Relaxed structures: Ta3NbW2C3

One point defect at a time was put into Ta3NbW2C3: W vacancy (site 1 of 2); Ta interstitial. The perfect cell has 36 atoms. Its lattice was held, and the atoms relaxed.

Ta3NbW2C3 (P3m1), relaxed in PBEsol (VASP):
{"group": "P3m1", "cell": {"a": 3.085, "c": 14.42}, "sites": [["C", "1b", "1/3", "2/3", 0.3382], ["C", "1b", "1/3", "2/3", 0.6666], ["C", "1b", "1/3", "2/3", 0.9954], ["Nb", "1a", 0, 0, 0.2521], ["Ta", "1a", 0, 0, 0.9089], ["Ta", "1c", "2/3", "1/3", 0.0814], ["Ta", "1c", "2/3", "1/3", 0.4242], ["W", "1a", 0, 0, 0.5859], ["W", "1c", "2/3", "1/3", 0.7473]]}

A neutral W vacancy (site 1 of 2) in Ta3NbW2C3 (P3m1), 36-atom cell, relaxed in r2SCAN (VASP):
{"group": "P3m1", "cell": {"a": 6.203, "c": 14.491}, "sites": [["C", "1c", "2/3", "1/3", 0.3425], ["C", "1c", "2/3", "1/3", 0.6661], ["C", "1c", "2/3", "1/3", 0.9946], ["C", "3d", 0.1659, 0.3319, 0.6634], ["C", "3d", 0.1666, 0.3332, 0.9947], ["C", "3d", 0.1672, 0.3343, 0.339], ["Nb", "1a", 0, 0, 0.2509], ["Nb", "3d", 0.0003, 0.5002, 0.2534], ["Ta", "1a", 0, 0, 0.9082], ["Ta", "1b", "1/3", "2/3", 0.0812], ["Ta", "1b", "1/3", "2/3", 0.4276], ["Ta", "3d", 0.3279, 0.164, 0.4247], ["Ta", "3d", 0.3332, 0.1666, 0.0814], ["Ta", "3d", 0.5001, 0.0003, 0.9082], ["W", "1b", "1/3", "2/3", 0.7507], ["W", "3d", 0.005, 0.5025, 0.5892], ["W", "3d", 0.3219, 0.1609, 0.7434]]}

A neutral W vacancy (site 1 of 2) in Ta3NbW2C3 (P3m1), 36-atom cell, relaxed in PBEsol (VASP):
{"group": "P3m1", "cell": {"a": 6.169, "c": 14.42}, "sites": [["C", "1c", "2/3", "1/3", 0.3418], ["C", "1c", "2/3", "1/3", 0.6664], ["C", "1c", "2/3", "1/3", 0.9949], ["C", "3d", 0.1651, 0.3303, 0.6628], ["C", "3d", 0.1666, 0.3332, 0.9951], ["C", "3d", 0.1671, 0.3341, 0.3387], ["Nb", "1a", 0, 0, 0.2516], ["Nb", "3d", 0.0002, 0.5001, 0.2536], ["Ta", "1a", 0, 0, 0.9088], ["Ta", "1b", "1/3", "2/3", 0.0813], ["Ta", "1b", "1/3", "2/3", 0.4268], ["Ta", "3d", 0.3289, 0.1645, 0.4246], ["Ta", "3d", 0.3333, 0.1666, 0.0816], ["Ta", "3d", 0.5001, 0.0002, 0.9085], ["W", "1b", "1/3", "2/3", 0.7499], ["W", "3d", 0.0046, 0.5023, 0.5891], ["W", "3d", 0.3223, 0.1611, 0.7435]]}

A neutral Ta interstitial in Ta3NbW2C3 (P3m1), 36-atom cell, relaxed in r2SCAN (VASP):
{"group": "P3m1", "cell": {"a": 6.203, "c": 14.491}, "sites": [["C", "1a", 0, 0, 0.3437], ["C", "1a", 0, 0, 0.6666], ["C", "1a", 0, 0, 0.9901], ["C", "3d", 0.0119, 0.5059, 0.3495], ["C", "3d", 0.5, 0.0001, 0.6665], ["C", "3d", 0.5062, 0.0125, 0.9844], ["Nb", "1b", "1/3", "2/3", 0.2559], ["Nb", "3d", 0.3619, 0.1809, 0.2665], ["Ta", "1a", 0, 0, 0.1689], ["Ta", "1b", "1/3", "2/3", 0.8994], ["Ta", "1c", "2/3", "1/3", 0.0774], ["Ta", "1c", "2/3", "1/3", 0.4339], ["Ta", "3d", 0.1657, 0.3315, 0.4306], ["Ta", "3d", 0.1798, 0.3597, 0.0662], ["Ta", "3d", 0.3314, 0.1657, 0.9025], ["W", "1b", "1/3", "2/3", 0.5875], ["W", "1c", "2/3", "1/3", 0.7455], ["W", "3d", 0.1669, 0.3338, 0.7452], ["W", "3d", 0.3336, 0.1668, 0.5878]]}

A neutral Ta interstitial in Ta3NbW2C3 (P3m1), 36-atom cell, relaxed in PBEsol (VASP):
{"group": "P3m1", "cell": {"a": 6.169, "c": 14.42}, "sites": [["C", "1a", 0, 0, 0.3425], ["C", "1a", 0, 0, 0.6665], ["C", "1a", 0, 0, 0.9908], ["C", "3d", 0.0118, 0.5059, 0.3493], ["C", "3d", 0.5, 0.0001, 0.6665], ["C", "3d", 0.506, 0.0121, 0.9844], ["Nb", "1b", "1/3", "2/3", 0.2563], ["Nb", "3d", 0.3626, 0.1813, 0.2666], ["Ta", "1a", 0, 0, 0.1695], ["Ta", "1b", "1/3", "2/3", 0.8998], ["Ta", "1c", "2/3", "1/3", 0.0773], ["Ta", "1c", "2/3", "1/3", 0.4336], ["Ta", "3d", 0.1655, 0.3309, 0.4304], ["Ta", "3d", 0.1798, 0.3596, 0.0663], ["Ta", "3d", 0.331, 0.1655, 0.9027], ["W", "1b", "1/3", "2/3", 0.5875], ["W", "1c", "2/3", "1/3", 0.7454], ["W", "3d", 0.1668, 0.3337, 0.7451], ["W", "3d", 0.3335, 0.1667, 0.5878]]}
